Relaxed structures: Ga2O3

One point defect at a time was put into Ga2O3: O vacancy (site 1 of 3); O vacancy (site 2 of 3); H interstitial. The perfect cell has 30 atoms. Its lattice was held, and the atoms relaxed.

A neutral O vacancy (site 1 of 3) in Ga2O3 (P-1), 30-atom cell, relaxed in PBE (VASP):
29
Lattice="-1.3983 -3.0876 5.7146 -4.836 -1.5438 -5.7223 6.2342 -4.6314 0.0077" pbc="T T T"
O 0.984 -4.628 -4.137
Ga -3.322 -3.075 -3.955
O -1.377 -3.132 -3.223
O 2.812 -6.18 -2.499
O -3.537 -4.634 -2.498
Ga -1.722 -4.634 -1.826
Ga -1.509 -1.555 -1.806
O 0.425 -7.624 -1.451
Ga 1.362 -5.937 -1.195
Ga -4.919 -4.631 -1.184
Ga 1.355 -3.328 -1.189
O -1.818 -6.14 -0.619
O 4.419 -4.624 -0.615
O -1.811 -3.129 -0.64
O 1.902 -6.174 0.621
O -4.367 -4.626 0.596
O 1.862 -3.097 0.635
Ga -1.396 -6.183 1.193
Ga 4.831 -4.617 1.195
Ga -1.382 -3.094 1.169
O -0.398 -4.643 1.435
O -0.424 -1.536 1.466
Ga 1.573 -7.712 1.795
Ga 1.531 -4.653 1.798
O 3.474 -4.58 2.524
O -2.734 -3.093 2.484
O 1.417 -6.168 3.232
Ga 3.329 -6.16 3.926
O -0.97 -4.725 4.237

A neutral O vacancy (site 2 of 3) in Ga2O3 (P-1), 30-atom cell, relaxed in PBE (VASP):
29
Lattice="-1.3983 -3.0876 5.7146 -4.836 -1.5438 -5.7223 6.2342 -4.6314 0.0077" pbc="T T T"
O 0.992 -4.626 -4.277
Ga -3.321 -3.106 -3.955
O -1.384 -3.081 -3.216
O 2.837 -6.128 -2.503
O -3.456 -4.633 -2.506
Ga -1.541 -4.616 -1.768
Ga -1.537 -1.65 -1.694
O 0.425 -7.703 -1.498
O 0.422 -4.631 -1.501
Ga 1.434 -6.16 -1.204
Ga -4.837 -4.635 -1.21
Ga 1.427 -3.101 -1.178
O 4.427 -4.631 -0.684
O -1.888 -6.159 -0.605
O -1.898 -3.126 -0.568
O 1.893 -6.159 0.602
O -4.369 -4.641 0.595
O 1.944 -3.089 0.603
Ga -1.391 -6.139 1.201
Ga 4.848 -4.652 1.17
Ga -1.688 -3.089 1.395
O -0.422 -1.577 1.447
O -0.416 -4.591 1.47
Ga 1.532 -7.717 1.752
Ga 1.515 -4.61 1.774
O 3.462 -4.631 2.487
O 1.431 -6.218 3.211
Ga 3.31 -6.103 3.958
O -0.978 -4.651 4.218

A neutral H interstitial in Ga2O3 (P-1), 30-atom cell, relaxed in PBE (VASP):
31
Lattice="-1.3983 -3.0876 5.7146 -4.836 -1.5438 -5.7223 6.2342 -4.6314 0.0077" pbc="T T T"
O 1.014 -4.602 -4.27
Ga -3.288 -3.116 -3.977
O -1.402 -3.109 -3.249
O 2.747 -6.161 -2.484
O -3.491 -4.644 -2.528
Ga -1.57 -1.615 -1.88
Ga -1.6 -4.636 -1.781
O 0.342 -7.738 -1.453
O 0.343 -4.646 -1.496
Ga 1.351 -6.192 -1.178
Ga -4.838 -4.63 -1.191
Ga 1.315 -3.077 -1.215
O -1.949 -6.188 -0.636
O -1.942 -3.082 -0.634
O 4.254 -4.616 -0.499
H 3.283 -4.566 -0.33
O 1.904 -6.149 0.606
O -4.348 -4.63 0.61
O 1.896 -3.136 0.567
Ga -1.439 -6.179 1.143
Ga -1.456 -3.089 1.162
Ga 4.915 -4.63 1.351
O -0.453 -4.633 1.461
O -0.393 -1.576 1.463
Ga 1.543 -7.711 1.787
Ga 1.472 -4.631 1.792
O 3.435 -4.623 2.497
O -2.796 -3.078 2.535
O 1.343 -6.178 3.226
Ga 3.275 -6.109 3.854
O -1.074 -4.602 4.275
